Relaxed structures: Ta7Fe6

In Ta7Fe6, the spins of the Fe atoms were started parallel, alternating in sign from one plane of Fe to the next, or absent. The atoms, the lattice and the sizes of the moments relaxed in each state.

Ta7Fe6 (R-3m), spins ferromagnetic, relaxed in PBE (VASP):
{"group": "R-3m", "cell": {"a": 4.939, "c": 27.079}, "sites": [["Fe", "18h", 0.008, 0.504, 0.4112], ["Ta", "3a", 0, 0, 0], ["Ta", "6c", 0, 0, 0.1669], ["Ta", "6c", 0, 0, 0.3477], ["Ta", "6c", 0, 0, 0.451]]}

Ta7Fe6 (R-3m), spins alternating (0001) planes, relaxed in PBE (VASP):
{"group": "R-3m", "cell": {"a": 4.935, "c": 27.169}, "sites": [["Fe", "18h", 0.007, 0.5035, 0.4113], ["Ta", "3a", 0, 0, 0], ["Ta", "6c", 0, 0, 0.1669], ["Ta", "6c", 0, 0, 0.3482], ["Ta", "6c", 0, 0, 0.4511]]}

Ta7Fe6 (R-3m), no spin, relaxed in PBE (VASP):
{"group": "R-3m", "cell": {"a": 4.979, "c": 26.266}, "sites": [["Fe", "18h", 0.0097, 0.5048, 0.4115], ["Ta", "3a", 0, 0, 0], ["Ta", "6c", 0, 0, 0.1666], ["Ta", "6c", 0, 0, 0.3452], ["Ta", "6c", 0, 0, 0.4494]]}
